Relaxed structures: Mg5AuZn2

One point defect at a time was put into Mg5AuZn2: Mg vacancy (6-fold site); Mg-on-Zn antisite; Au interstitial. The perfect cell has 32 atoms. Its lattice was held, and the atoms relaxed.

Mg5AuZn2 (Fmmm), relaxed in r2SCAN:
{"group": "Fmmm", "cell": {"a": 9.883, "b": 9.883, "c": 12.452}, "sites": [["Au", "8f", 0.25, 0.25, 0.25], ["Mg", "8e", 0.25, 0.25, 0], ["Mg", "16m", 0, 0.1697, 0.3489], ["Mg", "16n", 0.1692, 0, 0.1509], ["Zn", "8g", 0.1247, 0, 0.5], ["Zn", "8h", 0, 0.1249, 0]]}

Mg5AuZn2 (Fmmm), relaxed in PBEsol:
{"group": "Fmmm", "cell": {"a": 9.86, "b": 9.86, "c": 12.43}, "sites": [["Au", "8f", 0.25, 0.25, 0.25], ["Mg", "8e", 0.25, 0.25, 0], ["Mg", "16m", 0, 0.1688, 0.3486], ["Mg", "16n", 0.1694, 0, 0.1515], ["Zn", "8g", 0.1253, 0, 0.5], ["Zn", "8h", 0, 0.1251, 0]]}

A neutral Mg vacancy (6-fold site) in Mg5AuZn2 (Fmmm), 32-atom cell, relaxed in r2SCAN:
31
Lattice="-3.4942 3.4942 -6.2262 3.4942 -3.4942 -6.2262 -6.9884 -6.9884 0" pbc="T T T"
Mg -4.627 -5.821 -10.624
Mg -2.25 -1.092 -10.644
Au -3.458 -3.431 -9.478
Au -6.928 -6.933 -9.369
Mg -4.674 -1.18 -8.275
Mg -2.257 -5.751 -8.195
Mg -5.69 -4.614 -8.159
Mg -1.154 -2.322 -8.178
Mg -2.285 1.209 -8.185
Mg -4.631 -8.125 -8.106
Zn -7.806 -4.312 -6.354
Mg -6.92 -6.959 -6.319
Zn 0.789 -2.706 -6.322
Zn -6.044 -2.55 -6.279
Zn -2.584 -0.848 -6.315
Zn -4.342 0.91 -6.315
Zn -2.529 -7.743 -6.189
Mg 0.024 -6.868 -6.191
Zn -4.249 -6.023 -6.189
Mg -3.374 -3.471 -6.191
Mg -4.676 -8.171 -4.431
Zn -2.29 -5.784 -4.377
Mg -5.821 -4.627 -4.398
Mg -1.092 -2.25 -4.418
Mg -4.61 -1.116 -4.391
Mg -2.248 1.246 -4.408
Au -3.431 -3.458 -3.252
Au -6.933 -6.928 -3.142
Mg -2.322 -1.154 -1.951
Mg -4.614 -5.69 -1.933
Mg -6.959 -6.92 -0.092

A neutral Mg vacancy (6-fold site) in Mg5AuZn2 (Fmmm), 32-atom cell, relaxed in PBEsol:
31
Lattice="-3.4859 3.4859 -6.215 3.4859 -3.4859 -6.215 -6.9717 -6.9717 0" pbc="T T T"
Mg -4.615 -5.803 -10.599
Mg -2.263 -1.092 -10.62
Au -3.45 -3.429 -9.456
Au -6.916 -6.92 -9.354
Mg -4.665 -1.179 -8.26
Mg -2.24 -5.726 -8.167
Mg -5.69 -4.593 -8.157
Mg -1.148 -2.32 -8.166
Mg -2.281 1.205 -8.174
Mg -4.62 -8.106 -8.098
Mg -6.905 -6.944 -6.302
Zn -7.79 -4.304 -6.334
Zn 0.794 -2.691 -6.306
Zn -6.027 -2.542 -6.265
Zn -2.576 -0.848 -6.304
Zn -4.334 0.91 -6.304
Zn -2.524 -7.735 -6.187
Mg 0.016 -6.841 -6.182
Zn -4.249 -6.01 -6.187
Mg -3.355 -3.469 -6.182
Mg -4.651 -8.137 -4.411
Zn -2.267 -5.753 -4.391
Mg -5.803 -4.615 -4.384
Mg -1.092 -2.263 -4.405
Mg -4.599 -1.113 -4.382
Mg -2.247 1.239 -4.394
Au -3.429 -3.45 -3.241
Au -6.92 -6.916 -3.139
Mg -2.32 -1.148 -1.951
Mg -4.593 -5.69 -1.942
Mg -6.944 -6.905 -0.087

A neutral Mg-on-Zn antisite in Mg5AuZn2 (Fmmm), 32-atom cell, relaxed in r2SCAN:
{"group": "Cmm2", "cell": {"a": 9.883, "b": 12.452, "c": 9.883}, "sites": [["Au", "4c", 0.25, 0.25, 0.4982], ["Au", "4c", 0.25, 0.25, 0.9982], ["Mg", "2b", 0, 0.5, 0.8935], ["Mg", "4d", 0.2371, 0, 0.0022], ["Mg", "4d", 0.2479, 0.5, 0.4973], ["Mg", "4e", 0, 0.1518, 0.5776], ["Mg", "4e", 0, 0.1539, 0.9128], ["Mg", "4e", 0, 0.3331, 0.0995], ["Mg", "4e", 0, 0.3517, 0.4204], ["Mg", "8f", 0.1707, 0.1501, 0.2526], ["Mg", "8f", 0.1717, 0.348, 0.744], ["Zn", "2a", 0, 0, 0.1276], ["Zn", "2a", 0, 0, 0.3766], ["Zn", "2b", 0, 0.5, 0.6283], ["Zn", "4d", 0.1236, 0.5, 0.2409], ["Zn", "4d", 0.1253, 0, 0.7466]]}

A neutral Mg-on-Zn antisite in Mg5AuZn2 (Fmmm), 32-atom cell, relaxed in PBEsol:
{"group": "Cmm2", "cell": {"a": 9.86, "b": 12.43, "c": 9.86}, "sites": [["Au", "4c", 0.25, 0.25, 0.4979], ["Au", "4c", 0.25, 0.25, 0.9982], ["Mg", "2b", 0, 0.5, 0.8933], ["Mg", "4d", 0.2374, 0, 0.0022], ["Mg", "4d", 0.2479, 0.5, 0.4974], ["Mg", "4e", 0, 0.1522, 0.578], ["Mg", "4e", 0, 0.1542, 0.9128], ["Mg", "4e", 0, 0.3332, 0.0997], ["Mg", "4e", 0, 0.3511, 0.4203], ["Mg", "8f", 0.1703, 0.1505, 0.2523], ["Mg", "8f", 0.1712, 0.3474, 0.7439], ["Zn", "2a", 0, 0, 0.1273], ["Zn", "2a", 0, 0, 0.377], ["Zn", "2b", 0, 0.5, 0.6277], ["Zn", "4d", 0.124, 0.5, 0.2417], ["Zn", "4d", 0.1257, 0, 0.7467]]}

A neutral Au interstitial in Mg5AuZn2 (Fmmm), 32-atom cell, relaxed in r2SCAN:
33
Lattice="-3.4942 3.4942 -6.2262 3.4942 -3.4942 -6.2262 -6.9884 -6.9884 0" pbc="T T T"
Mg -6.964 -6.924 -12.241
Mg -3.558 -3.519 -12.241
Au -6.141 -4.341 -10.833
Mg -2.483 -1.011 -10.596
Mg -4.341 -6.141 -10.493
Au -3.461 -3.467 -9.407
Au -0.027 -0.034 -9.407
Mg -1.261 -2.233 -8.251
Mg -5.538 -4.944 -8.087
Mg -4.737 -8.074 -8.041
Mg -2.408 -5.746 -8.041
Mg -4.616 -1.101 -7.962
Mg -2.394 1.122 -7.962
Zn -0.907 -4.263 -6.409
Mg -3.495 -3.485 -6.356
Zn 0.769 -2.588 -6.409
Mg -0.009 0.001 -6.356
Zn -7.78 -4.415 -6.319
Zn -6.067 -2.703 -6.319
Zn -2.616 -0.878 -6.125
Zn -4.208 -6.275 -6
Zn -4.365 0.871 -5.898
Mg -5.203 -8.369 -4.351
Mg -2.114 -5.28 -4.351
Mg -1.245 -2.249 -4.263
Mg -4.617 -1.401 -4.278
Mg -2.093 1.123 -4.278
Mg -5.739 -4.743 -4.203
Au -6.909 -6.907 -2.699
Au -3.575 -3.573 -2.699
Mg -4.051 -6.432 -2.468
Mg -2.213 -1.281 -1.7
Zn -5.619 -4.864 -0.996

A neutral Au interstitial in Mg5AuZn2 (Fmmm), 32-atom cell, relaxed in PBEsol:
33
Lattice="-3.4859 3.4859 -6.215 3.4859 -3.4859 -6.215 -6.9717 -6.9717 0" pbc="T T T"
Mg -6.947 -6.903 -12.215
Mg -3.555 -3.511 -12.215
Au -6.121 -4.337 -10.811
Mg -2.475 -1.011 -10.57
Mg -4.323 -6.134 -10.464
Au -3.467 -3.46 -9.39
Au -0.026 -0.019 -9.39
Mg -1.241 -2.245 -8.253
Mg -5.528 -4.93 -8.068
Mg -4.726 -8.055 -8.031
Mg -2.402 -5.732 -8.031
Mg -4.605 -1.1 -7.952
Mg -2.386 1.119 -7.952
Zn -0.906 -4.257 -6.393
Mg -3.489 -3.476 -6.351
Zn 0.772 -2.58 -6.393
Mg -0.01 0.003 -6.351
Zn -7.77 -4.405 -6.303
Zn -6.053 -2.688 -6.303
Zn -2.604 -0.882 -6.124
Zn -4.192 -6.266 -5.994
Zn -4.358 0.873 -5.894
Mg -5.192 -8.343 -4.339
Mg -2.114 -5.265 -4.339
Mg -1.242 -2.244 -4.257
Mg -4.599 -1.389 -4.263
Mg -2.097 1.113 -4.263
Mg -5.72 -4.738 -4.204
Au -6.89 -6.885 -2.687
Au -3.572 -3.567 -2.687
Mg -4.043 -6.415 -2.458
Mg -2.214 -1.272 -1.71
Zn -5.607 -4.851 -0.991
